Relaxed structures: Li2Si3O7

A uniaxial stress strained Li2Si3O7 along [100]. Positive strain is tensile. The atoms and the rest of the lattice relaxed, so that the only stress is the imposed one.

Li2Si3O7 (Pbcm), relaxed in HSE06:
{"group": "Pbcm", "cell": {"a": 5.987, "b": 4.891, "c": 19.704}, "sites": [["Li", "8e", 0.3557, 0.0597, 0.0437], ["O", "4d", 0.4274, 0.6074, 0.75], ["O", "8e", 0.0864, 0.6233, 0.5901], ["O", "8e", 0.2008, 0.5139, 0.1839], ["O", "8e", 0.3394, 0.0469, 0.5554], ["Si", "4d", 0.3486, 0.5773, 0.25], ["Si", "8e", 0.1461, 0.5518, 0.1041]]}

Li2Si3O7 (Pbcm), relaxed in PBEsol:
{"group": "Pbcm", "cell": {"a": 5.998, "b": 4.885, "c": 19.739}, "sites": [["Li", "8e", 0.3548, 0.0584, 0.0439], ["O", "4d", 0.4232, 0.6009, 0.75], ["O", "8e", 0.0885, 0.6199, 0.5898], ["O", "8e", 0.1999, 0.512, 0.184], ["O", "8e", 0.3404, 0.0471, 0.555], ["Si", "4d", 0.3488, 0.5796, 0.25], ["Si", "8e", 0.1466, 0.5526, 0.1039]]}

Li2Si3O7 (Pbcm), relaxed in r2SCAN:
{"group": "Pbcm", "cell": {"a": 5.976, "b": 4.87, "c": 19.675}, "sites": [["Li", "8e", 0.3553, 0.0593, 0.0438], ["O", "4d", 0.424, 0.5992, 0.75], ["O", "8e", 0.0879, 0.6188, 0.5899], ["O", "8e", 0.2005, 0.515, 0.1839], ["O", "8e", 0.3397, 0.046, 0.5552], ["Si", "4d", 0.3486, 0.5821, 0.25], ["Si", "8e", 0.1464, 0.5544, 0.104]]}

Li2Si3O7 (Pbcm), relaxed in r2SCAN+rVV10:
{"group": "Pbcm", "cell": {"a": 5.951, "b": 4.848, "c": 19.63}, "sites": [["Li", "8e", 0.3552, 0.0596, 0.0437], ["O", "4d", 0.4208, 0.5922, 0.75], ["O", "8e", 0.0896, 0.6152, 0.5897], ["O", "8e", 0.2, 0.5155, 0.184], ["O", "8e", 0.3404, 0.0459, 0.5551], ["Si", "4d", 0.3485, 0.5861, 0.25], ["Si", "8e", 0.1467, 0.5563, 0.1038]]}

Li2Si3O7 (Pbcm), -1.6% uniaxial strain along [100], relaxed in HSE06:
{"group": "Pbcm", "cell": {"a": 5.892, "b": 4.907, "c": 19.799}, "sites": [["Li", "8e", 0.3539, 0.06, 0.0432], ["O", "4d", 0.4245, 0.6058, 0.75], ["O", "8e", 0.0887, 0.6245, 0.5903], ["O", "8e", 0.1997, 0.5135, 0.184], ["O", "8e", 0.341, 0.05, 0.5557], ["Si", "4d", 0.3481, 0.5786, 0.25], ["Si", "8e", 0.1468, 0.5511, 0.1044]]}

Li2Si3O7 (Pbcm), -1.6% uniaxial strain along [100], relaxed in PBEsol:
{"group": "Pbcm", "cell": {"a": 5.902, "b": 4.902, "c": 19.84}, "sites": [["Li", "8e", 0.3529, 0.0587, 0.0433], ["O", "4d", 0.4202, 0.6, 0.75], ["O", "8e", 0.0908, 0.6216, 0.5901], ["O", "8e", 0.1988, 0.5112, 0.1841], ["O", "8e", 0.342, 0.0505, 0.5553], ["Si", "4d", 0.3484, 0.5804, 0.25], ["Si", "8e", 0.1474, 0.5515, 0.1043]]}

Li2Si3O7 (Pbcm), -1.6% uniaxial strain along [100], relaxed in r2SCAN:
{"group": "Pbcm", "cell": {"a": 5.881, "b": 4.887, "c": 19.776}, "sites": [["Li", "8e", 0.3534, 0.0596, 0.0432], ["O", "4d", 0.421, 0.5978, 0.75], ["O", "8e", 0.0903, 0.6203, 0.5902], ["O", "8e", 0.1995, 0.5143, 0.184], ["O", "8e", 0.3413, 0.0492, 0.5555], ["Si", "4d", 0.3482, 0.5833, 0.25], ["Si", "8e", 0.1471, 0.5535, 0.1044]]}

Li2Si3O7 (Pbcm), -1.6% uniaxial strain along [100], relaxed in r2SCAN+rVV10:
{"group": "Pbcm", "cell": {"a": 5.855, "b": 4.865, "c": 19.734}, "sites": [["Li", "8e", 0.3533, 0.06, 0.043], ["O", "4d", 0.4178, 0.5911, 0.75], ["O", "8e", 0.0919, 0.617, 0.5901], ["O", "8e", 0.199, 0.5147, 0.1841], ["O", "8e", 0.342, 0.0493, 0.5554], ["Si", "4d", 0.3481, 0.5871, 0.25], ["Si", "8e", 0.1475, 0.5552, 0.1043]]}

Li2Si3O7 (Pbcm), -0.8% uniaxial strain along [100], relaxed in HSE06:
{"group": "Pbcm", "cell": {"a": 5.94, "b": 4.899, "c": 19.753}, "sites": [["Li", "8e", 0.3548, 0.06, 0.0435], ["O", "4d", 0.4259, 0.6062, 0.75], ["O", "8e", 0.0876, 0.6237, 0.5902], ["O", "8e", 0.2003, 0.5138, 0.1839], ["O", "8e", 0.3401, 0.0483, 0.5555], ["Si", "4d", 0.3484, 0.5782, 0.25], ["Si", "8e", 0.1464, 0.5516, 0.1043]]}

Li2Si3O7 (Pbcm), -0.8% uniaxial strain along [100], relaxed in PBEsol:
{"group": "Pbcm", "cell": {"a": 5.95, "b": 4.893, "c": 19.79}, "sites": [["Li", "8e", 0.3539, 0.0586, 0.0436], ["O", "4d", 0.4216, 0.6, 0.75], ["O", "8e", 0.0896, 0.6205, 0.59], ["O", "8e", 0.1994, 0.5118, 0.1841], ["O", "8e", 0.3411, 0.0487, 0.5551], ["Si", "4d", 0.3487, 0.5803, 0.25], ["Si", "8e", 0.147, 0.5522, 0.1041]]}

Li2Si3O7 (Pbcm), -0.8% uniaxial strain along [100], relaxed in r2SCAN:
{"group": "Pbcm", "cell": {"a": 5.928, "b": 4.879, "c": 19.724}, "sites": [["Li", "8e", 0.3543, 0.0595, 0.0435], ["O", "4d", 0.4226, 0.5986, 0.75], ["O", "8e", 0.0891, 0.6196, 0.59], ["O", "8e", 0.1999, 0.5147, 0.184], ["O", "8e", 0.3406, 0.0477, 0.5554], ["Si", "4d", 0.3484, 0.5826, 0.25], ["Si", "8e", 0.1467, 0.5539, 0.1041]]}

Li2Si3O7 (Pbcm), -0.8% uniaxial strain along [100], relaxed in r2SCAN+rVV10:
{"group": "Pbcm", "cell": {"a": 5.903, "b": 4.857, "c": 19.68}, "sites": [["Li", "8e", 0.3543, 0.0598, 0.0434], ["O", "4d", 0.4195, 0.592, 0.75], ["O", "8e", 0.0907, 0.6163, 0.5898], ["O", "8e", 0.1994, 0.5151, 0.184], ["O", "8e", 0.3412, 0.0477, 0.5552], ["Si", "4d", 0.3482, 0.5865, 0.25], ["Si", "8e", 0.147, 0.5557, 0.104]]}

Li2Si3O7 (Pbcm), +0.8% uniaxial strain along [100], relaxed in HSE06:
{"group": "Pbcm", "cell": {"a": 6.036, "b": 4.883, "c": 19.657}, "sites": [["Li", "8e", 0.3566, 0.0595, 0.044], ["O", "4d", 0.4288, 0.6082, 0.75], ["O", "8e", 0.0852, 0.6229, 0.59], ["O", "8e", 0.2015, 0.5139, 0.1838], ["O", "8e", 0.3385, 0.0454, 0.5552], ["Si", "4d", 0.3489, 0.5766, 0.25], ["Si", "8e", 0.1458, 0.552, 0.1039]]}

Li2Si3O7 (Pbcm), +0.8% uniaxial strain along [100], relaxed in PBEsol:
{"group": "Pbcm", "cell": {"a": 6.046, "b": 4.876, "c": 19.691}, "sites": [["Li", "8e", 0.3557, 0.0582, 0.0442], ["O", "4d", 0.4246, 0.6015, 0.75], ["O", "8e", 0.0874, 0.6191, 0.5897], ["O", "8e", 0.2006, 0.5122, 0.1839], ["O", "8e", 0.3396, 0.0455, 0.5548], ["Si", "4d", 0.3491, 0.579, 0.25], ["Si", "8e", 0.1463, 0.5529, 0.1037]]}

Li2Si3O7 (Pbcm), +0.8% uniaxial strain along [100], relaxed in r2SCAN:
{"group": "Pbcm", "cell": {"a": 6.024, "b": 4.862, "c": 19.627}, "sites": [["Li", "8e", 0.3562, 0.0591, 0.0441], ["O", "4d", 0.4255, 0.6, 0.75], ["O", "8e", 0.0868, 0.6182, 0.5898], ["O", "8e", 0.2011, 0.5152, 0.1839], ["O", "8e", 0.3389, 0.0444, 0.555], ["Si", "4d", 0.3489, 0.5815, 0.25], ["Si", "8e", 0.146, 0.5547, 0.1038]]}

Li2Si3O7 (Pbcm), +0.8% uniaxial strain along [100], relaxed in r2SCAN+rVV10:
{"group": "Pbcm", "cell": {"a": 5.998, "b": 4.84, "c": 19.58}, "sites": [["Li", "8e", 0.3561, 0.0594, 0.044], ["O", "4d", 0.4224, 0.593, 0.75], ["O", "8e", 0.0885, 0.6146, 0.5895], ["O", "8e", 0.2005, 0.5158, 0.1839], ["O", "8e", 0.3397, 0.0443, 0.5549], ["Si", "4d", 0.3487, 0.5855, 0.25], ["Si", "8e", 0.1463, 0.5567, 0.1036]]}

Li2Si3O7 (Pbcm), +1.6% uniaxial strain along [100], relaxed in HSE06:
{"group": "Pbcm", "cell": {"a": 6.084, "b": 4.875, "c": 19.612}, "sites": [["Li", "8e", 0.3574, 0.0593, 0.0442], ["O", "4d", 0.4302, 0.6093, 0.75], ["O", "8e", 0.084, 0.6227, 0.59], ["O", "8e", 0.2022, 0.5138, 0.1838], ["O", "8e", 0.3377, 0.0441, 0.5551], ["Si", "4d", 0.3492, 0.5756, 0.25], ["Si", "8e", 0.1454, 0.552, 0.1038]]}

Li2Si3O7 (Pbcm), +1.6% uniaxial strain along [100], relaxed in PBEsol:
{"group": "Pbcm", "cell": {"a": 6.094, "b": 4.867, "c": 19.643}, "sites": [["Li", "8e", 0.3565, 0.0578, 0.0444], ["O", "4d", 0.4259, 0.6025, 0.75], ["O", "8e", 0.0862, 0.6187, 0.5896], ["O", "8e", 0.2012, 0.5121, 0.1839], ["O", "8e", 0.3388, 0.0441, 0.5547], ["Si", "4d", 0.3494, 0.578, 0.25], ["Si", "8e", 0.146, 0.5531, 0.1036]]}

Li2Si3O7 (Pbcm), +1.6% uniaxial strain along [100], relaxed in r2SCAN:
{"group": "Pbcm", "cell": {"a": 6.072, "b": 4.854, "c": 19.58}, "sites": [["Li", "8e", 0.357, 0.0587, 0.0443], ["O", "4d", 0.4269, 0.6008, 0.75], ["O", "8e", 0.0856, 0.6177, 0.5897], ["O", "8e", 0.2017, 0.5152, 0.1838], ["O", "8e", 0.3381, 0.0429, 0.5549], ["Si", "4d", 0.3491, 0.5807, 0.25], ["Si", "8e", 0.1457, 0.5549, 0.1036]]}

Li2Si3O7 (Pbcm), +1.6% uniaxial strain along [100], relaxed in r2SCAN+rVV10:
{"group": "Pbcm", "cell": {"a": 6.046, "b": 4.831, "c": 19.531}, "sites": [["Li", "8e", 0.357, 0.0591, 0.0443], ["O", "4d", 0.4238, 0.5937, 0.75], ["O", "8e", 0.0873, 0.6139, 0.5894], ["O", "8e", 0.201, 0.516, 0.1838], ["O", "8e", 0.3389, 0.0427, 0.5548], ["Si", "4d", 0.3489, 0.5848, 0.25], ["Si", "8e", 0.146, 0.557, 0.1034]]}

Li2Si3O7 (Pbcm), +1.6% uniaxial strain along [100], other dimensions held, relaxed in HSE06:
{"group": "Pbcm", "cell": {"a": 6.084, "b": 4.892, "c": 19.703}, "sites": [["Li", "8e", 0.3569, 0.0588, 0.044], ["O", "4d", 0.4313, 0.6136, 0.75], ["O", "8e", 0.0833, 0.6255, 0.5904], ["O", "8e", 0.2027, 0.5125, 0.1838], ["O", "8e", 0.3374, 0.0449, 0.5553], ["Si", "4d", 0.3492, 0.5728, 0.25], ["Si", "8e", 0.1456, 0.5502, 0.1041]]}

Li2Si3O7 (Pbcm), +1.6% uniaxial strain along [100], other dimensions held, relaxed in PBEsol:
{"group": "Pbcm", "cell": {"a": 6.094, "b": 4.885, "c": 19.739}, "sites": [["Li", "8e", 0.356, 0.0575, 0.0443], ["O", "4d", 0.427, 0.6063, 0.75], ["O", "8e", 0.0856, 0.6213, 0.5901], ["O", "8e", 0.2018, 0.5113, 0.1839], ["O", "8e", 0.3384, 0.0447, 0.5549], ["Si", "4d", 0.3494, 0.5757, 0.25], ["Si", "8e", 0.1461, 0.5516, 0.1039]]}

Li2Si3O7 (Pbcm), +1.6% uniaxial strain along [100], other dimensions held, relaxed in r2SCAN:
{"group": "Pbcm", "cell": {"a": 6.072, "b": 4.87, "c": 19.675}, "sites": [["Li", "8e", 0.3565, 0.0582, 0.0442], ["O", "4d", 0.4279, 0.6049, 0.75], ["O", "8e", 0.085, 0.6204, 0.5902], ["O", "8e", 0.2023, 0.5141, 0.1839], ["O", "8e", 0.3378, 0.0437, 0.5551], ["Si", "4d", 0.3492, 0.578, 0.25], ["Si", "8e", 0.1458, 0.5532, 0.104]]}

Li2Si3O7 (Pbcm), +1.6% uniaxial strain along [100], other dimensions held, relaxed in r2SCAN+rVV10:
{"group": "Pbcm", "cell": {"a": 6.046, "b": 4.848, "c": 19.632}, "sites": [["Li", "8e", 0.3564, 0.0585, 0.0442], ["O", "4d", 0.4248, 0.5979, 0.75], ["O", "8e", 0.0868, 0.6165, 0.59], ["O", "8e", 0.2017, 0.5148, 0.1839], ["O", "8e", 0.3385, 0.0434, 0.555], ["Si", "4d", 0.349, 0.5821, 0.25], ["Si", "8e", 0.1461, 0.5554, 0.1038]]}
